Relaxed structures: Ca2Rh6B

Films of Ca2Rh6B with (111) faces were cut to different thicknesses. Each has the bulk's composition, and bare surfaces. Indices refer to the conventional cell of the ordered crystal (Fm-3m). The in-plane lattice was held at the bulk's, and all atoms relaxed.

Ca2Rh6B (Fm-3m), relaxed in PBEsol:
{"group": "Fm-3m", "cell": {"a": 8.081}, "sites": [["B", "4a", 0, 0, 0], ["Ca", "8c", 0.25, 0.25, 0.25], ["Rh", "24e", 0, 0, 0.2593]]}

Ca2Rh6B (Fm-3m), relaxed in r2SCAN+rVV10:
{"group": "Fm-3m", "cell": {"a": 8.107}, "sites": [["B", "4a", 0, 0, 0], ["Ca", "8c", 0.25, 0.25, 0.25], ["Rh", "24e", 0, 0, 0.2589]]}

The (111) surface of Ca2Rh6B (Fm-3m), 4.7 Å film, relaxed in r2SCAN:
9
Lattice="5.7536 0 0 -2.8768 4.9827 0 0 0 15.4191" pbc="T T F"
Ca 0 0 5.913
Rh 2.877 0.178 6.735
Rh 1.593 2.402 6.735
Rh 4.161 2.402 6.735
B 0 3.322 7.71
Rh 0 1.482 8.684
Rh -1.593 4.242 8.684
Rh 1.593 4.242 8.684
Ca 2.877 1.661 9.506

The (111) surface of Ca2Rh6B (Fm-3m), 4.7 Å film, relaxed in PBEsol:
9
Lattice="5.7139 0 0 -2.8569 4.9484 0 0 0 15.4191" pbc="T T F"
Ca 0 0 5.923
Rh 2.857 0.176 6.74
Rh 1.581 2.386 6.74
Rh 4.133 2.386 6.74
B 0 3.299 7.71
Rh 0 1.473 8.679
Rh -1.581 4.212 8.679
Rh 1.581 4.212 8.679
Ca 2.857 1.649 9.496

The (111) surface of Ca2Rh6B (Fm-3m), 4.7 Å film, relaxed in r2SCAN+rVV10:
9
Lattice="5.7325 0 0 -2.8663 4.9645 0 0 0 15.4191" pbc="T T F"
Ca 0 0 5.902
Rh 2.866 0.177 6.735
Rh 1.586 2.394 6.735
Rh 4.146 2.394 6.735
B 0 3.31 7.71
Rh 0 1.478 8.684
Rh -1.586 4.226 8.684
Rh 1.586 4.226 8.684
Ca 2.866 1.655 9.517

The (111) surface of Ca2Rh6B (Fm-3m), 9.3 Å film, relaxed in r2SCAN:
18
Lattice="5.7536 0 0 -2.8768 4.9827 0 0 0 20.0844" pbc="T T F"
Ca 0 0 6.155
Rh 2.877 0.055 6.625
Rh 1.486 2.464 6.625
Rh 4.267 2.464 6.625
B 0 3.322 7.781
Rh 0 1.554 8.911
Rh -1.531 4.206 8.911
Rh 1.531 4.206 8.911
Ca 2.877 1.661 8.952
Ca 0 3.322 11.132
Rh 1.346 0.777 11.174
Rh 4.408 0.777 11.174
Rh 2.877 3.429 11.174
B 2.877 1.661 12.304
Rh -1.391 2.519 13.459
Rh 1.391 2.519 13.459
Rh 0 4.928 13.459
Ca 0 0 13.929

The (111) surface of Ca2Rh6B (Fm-3m), 9.3 Å film, relaxed in PBEsol:
18
Lattice="5.7139 0 0 -2.8569 4.9484 0 0 0 20.0844" pbc="T T F"
Ca 0 0 6.142
Rh 2.857 0.067 6.656
Rh 1.487 2.441 6.656
Rh 4.227 2.441 6.656
B 0 3.299 7.797
Rh 0 1.537 8.912
Rh -1.526 4.18 8.912
Rh 1.526 4.18 8.912
Ca 2.857 1.649 8.977
Ca 0 3.299 11.107
Rh 1.331 0.769 11.173
Rh 4.383 0.769 11.173
Rh 2.857 3.411 11.173
B 2.857 1.649 12.288
Rh -1.37 2.508 13.429
Rh 1.37 2.508 13.429
Rh 0 4.881 13.429
Ca 0 0 13.942

The (111) surface of Ca2Rh6B (Fm-3m), 9.3 Å film, relaxed in r2SCAN+rVV10:
18
Lattice="5.7325 0 0 -2.8663 4.9645 0 0 0 20.0844" pbc="T T F"
Ca 0 0 6.144
Rh 2.866 0.06 6.634
Rh 1.485 2.452 6.634
Rh 4.247 2.452 6.634
B 0 3.31 7.784
Rh 0 1.547 8.913
Rh -1.526 4.191 8.913
Rh 1.526 4.191 8.913
Ca 2.866 1.655 8.96
Ca 0 3.31 11.125
Rh 1.34 0.774 11.172
Rh 4.393 0.774 11.172
Rh 2.866 3.417 11.172
B 2.866 1.655 12.3
Rh -1.381 2.512 13.45
Rh 1.381 2.512 13.45
Rh 0 4.904 13.45
Ca 0 0 13.94

The (111) surface of Ca2Rh6B (Fm-3m), 14.0 Å film, relaxed in r2SCAN:
27
Lattice="5.7536 0 0 -2.8768 4.9827 0 0 0 24.7498" pbc="T T F"
Ca 0 0 6.111
Rh 2.877 0.07 6.622
Rh 1.499 2.456 6.622
Rh 4.254 2.456 6.622
B 0 3.322 7.762
Rh 0 1.552 8.881
Rh -1.532 4.206 8.881
Rh 1.532 4.206 8.881
Ca 2.877 1.661 8.953
Rh 1.376 0.795 11.167
Rh 4.377 0.795 11.167
Ca 0 3.322 11.167
Rh 2.877 3.393 11.167
B 2.877 1.661 12.375
Ca 0 0 13.582
Rh -1.376 2.527 13.583
Rh 1.376 2.527 13.583
Rh 0 4.911 13.583
Ca 2.877 1.661 15.797
Rh 0 1.769 15.869
Rh -1.344 4.098 15.869
Rh 1.344 4.098 15.869
B 0 0 16.988
Rh 1.499 0.865 18.127
Rh 4.254 0.865 18.127
Rh 2.877 3.252 18.127
Ca 0 3.322 18.639

The (111) surface of Ca2Rh6B (Fm-3m), 14.0 Å film, relaxed in PBEsol:
27
Lattice="5.7139 0 0 -2.8569 4.9484 0 0 0 24.7498" pbc="T T F"
Ca 0 0 6.131
Rh 2.857 0.076 6.667
Rh 1.494 2.436 6.667
Rh 4.219 2.436 6.667
B 0 3.299 7.797
Rh 0 1.538 8.905
Rh -1.525 4.179 8.905
Rh 1.525 4.179 8.905
Ca 2.857 1.649 8.985
Rh 1.363 0.787 11.175
Rh 4.351 0.787 11.175
Ca 0 3.299 11.174
Rh 2.857 3.375 11.175
B 2.857 1.649 12.375
Ca 0 0 13.576
Rh -1.363 2.512 13.575
Rh 1.363 2.512 13.575
Rh 0 4.873 13.575
Ca 2.857 1.649 15.765
Rh 0 1.761 15.845
Rh -1.332 4.068 15.845
Rh 1.332 4.068 15.845
B 0 0 16.952
Rh 1.495 0.863 18.083
Rh 4.219 0.863 18.083
Rh 2.857 3.223 18.083
Ca 0 3.299 18.619

The (111) surface of Ca2Rh6B (Fm-3m), 14.0 Å film, relaxed in r2SCAN+rVV10:
27
Lattice="5.7325 0 0 -2.8663 4.9645 0 0 0 24.7498" pbc="T T F"
Ca 0 0 6.113
Rh 2.866 0.073 6.639
Rh 1.497 2.446 6.639
Rh 4.236 2.446 6.639
B 0 3.31 7.775
Rh 0 1.547 8.893
Rh -1.527 4.191 8.893
Rh 1.527 4.191 8.893
Ca 2.866 1.655 8.965
Rh 1.37 0.791 11.17
Rh 4.362 0.791 11.17
Ca 0 3.31 11.172
Rh 2.866 3.382 11.17
B 2.866 1.655 12.375
Ca 0 0 13.578
Rh -1.37 2.519 13.579
Rh 1.37 2.519 13.579
Rh 0 4.892 13.579
Ca 2.866 1.655 15.784
Rh 0 1.763 15.857
Rh -1.34 4.083 15.857
Rh 1.34 4.083 15.857
B 0 0 16.975
Rh 1.497 0.864 18.111
Rh 4.236 0.864 18.111
Rh 2.866 3.236 18.111
Ca 0 3.31 18.637

The (111) surface of Ca2Rh6B (Fm-3m), 18.7 Å film, relaxed in r2SCAN:
36
Lattice="5.7536 0 0 -2.8768 4.9827 0 0 0 29.4152" pbc="T T F"
Ca 0 0 6.105
Rh 2.877 0.063 6.597
Rh 1.493 2.46 6.597
Rh 4.261 2.46 6.597
B 0 3.322 7.746
Rh 0 1.556 8.873
Ca 2.877 1.661 8.917
Rh -1.529 4.205 8.873
Rh 1.529 4.205 8.873
Rh 1.381 0.797 11.142
Rh 4.373 0.797 11.142
Rh 2.877 3.388 11.142
Ca 0 3.322 11.158
B 2.877 1.661 12.353
Ca 0 0 13.545
Rh -1.384 2.523 13.56
Rh 1.384 2.523 13.56
Rh 0 4.92 13.56
Rh 0 1.724 15.855
Ca 2.877 1.661 15.87
Rh -1.384 4.121 15.855
Rh 1.384 4.121 15.855
B 0 0 17.062
Rh 1.496 0.864 18.274
Rh 4.258 0.864 18.274
Ca 0 3.322 18.257
Rh 2.877 3.255 18.274
Ca 0 0 20.498
Rh 2.877 0.105 20.543
Rh 1.529 2.439 20.543
Rh 4.224 2.439 20.543
B 0 3.322 21.669
Rh 0 1.598 22.818
Rh -1.493 4.184 22.818
Rh 1.493 4.184 22.818
Ca 2.877 1.661 23.31

The (111) surface of Ca2Rh6B (Fm-3m), 18.7 Å film, relaxed in PBEsol:
36
Lattice="5.7139 0 0 -2.8569 4.9484 0 0 0 29.4152" pbc="T T F"
Ca 0 0 6.139
Rh 2.857 0.071 6.659
Rh 1.49 2.439 6.659
Rh 4.224 2.439 6.659
B 0 3.299 7.797
Rh 0 1.541 8.911
Rh -1.523 4.178 8.911
Rh 1.523 4.178 8.911
Ca 2.857 1.649 8.97
Rh 1.368 0.79 11.169
Rh 4.346 0.79 11.169
Ca 0 3.299 11.18
Rh 2.857 3.369 11.169
B 2.857 1.649 12.374
Ca 0 0 13.557
Rh -1.37 2.508 13.572
Rh 1.37 2.508 13.572
Rh 0 4.881 13.572
Rh 0 1.717 15.843
Rh -1.37 4.09 15.843
Rh 1.37 4.09 15.843
Ca 2.857 1.649 15.858
B 0 0 17.041
Rh 1.489 0.86 18.247
Rh 4.224 0.86 18.247
Rh 2.857 3.229 18.247
Ca 0 3.299 18.235
Ca 0 0 20.445
Rh 2.857 0.109 20.505
Rh 1.523 2.42 20.505
Rh 4.191 2.42 20.505
B 0 3.299 21.618
Rh 0 1.578 22.756
Rh -1.49 4.159 22.756
Rh 1.49 4.159 22.756
Ca 2.857 1.649 23.277

The (111) surface of Ca2Rh6B (Fm-3m), 18.7 Å film, relaxed in r2SCAN+rVV10:
36
Lattice="5.7325 0 0 -2.8663 4.9645 0 0 0 29.4152" pbc="T T F"
Ca 0 0 6.115
Rh 2.866 0.067 6.623
Rh 1.491 2.449 6.623
Rh 4.242 2.449 6.623
B 0 3.31 7.767
Rh 0 1.55 8.893
Ca 2.866 1.655 8.941
Rh -1.524 4.19 8.893
Rh 1.524 4.19 8.893
Rh 1.375 0.794 11.155
Rh 4.358 0.794 11.155
Ca 0 3.31 11.171
Rh 2.866 3.377 11.155
B 2.866 1.655 12.363
Ca 0 0 13.55
Rh -1.377 2.514 13.566
Rh 1.377 2.514 13.566
Rh 0 4.9 13.566
Rh 0 1.719 15.849
Rh -1.377 4.105 15.849
Rh 1.377 4.105 15.849
Ca 2.866 1.655 15.865
B 0 0 17.052
Ca 0 3.31 18.245
Rh 1.492 0.861 18.261
Rh 4.241 0.861 18.261
Rh 2.866 3.242 18.261
Ca 0 0 20.474
Rh 2.866 0.105 20.523
Rh 1.524 2.43 20.523
Rh 4.209 2.43 20.523
B 0 3.31 21.648
Rh 0 1.588 22.793
Rh -1.491 4.17 22.793
Rh 1.491 4.17 22.793
Ca 2.866 1.655 23.3
